Relaxed structures: PbTe

In PbTe, every Pb atom was replaced by Sr or Sn. Each began in the structure of PbTe, and the atoms and the lattice relaxed within its symmetry.

PbTe (Fm-3m), relaxed in LDA (GPAW):
{"group": "Fm-3m", "cell": {"a": 6.363}, "sites": [["Pb", "4b", 0, 0, 0.5], ["Te", "4a", 0, 0, 0]]}

SnTe (Fm-3m), relaxed in LDA (GPAW):
{"group": "Fm-3m", "cell": {"a": 6.216}, "sites": [["Sn", "4b", 0, 0, 0.5], ["Te", "4a", 0, 0, 0]]}

SnTe (Fm-3m), relaxed in PBE (CP2K):
{"group": "Fm-3m", "cell": {"a": 6.43}, "sites": [["Sn", "4b", 0, 0, 0.5], ["Te", "4a", 0, 0, 0]]}

SnTe (Fm-3m), held on the lattice of PbTe, relaxed in PBEsol (VASP):
{"group": "Fm-3m", "cell": {"a": 6.442}, "sites": [["Sn", "4b", 0, 0, 0.5], ["Te", "4a", 0, 0, 0]]}

SnTe (Fm-3m), held on the lattice of PbTe, relaxed in LDA (GPAW):
{"group": "Fm-3m", "cell": {"a": 6.363}, "sites": [["Sn", "4b", 0, 0, 0.5], ["Te", "4a", 0, 0, 0]]}

SnTe (Fm-3m), held on the lattice of PbTe, relaxed in PBE (CP2K):
{"group": "Fm-3m", "cell": {"a": 6.579}, "sites": [["Sn", "4b", 0, 0, 0.5], ["Te", "4a", 0, 0, 0]]}
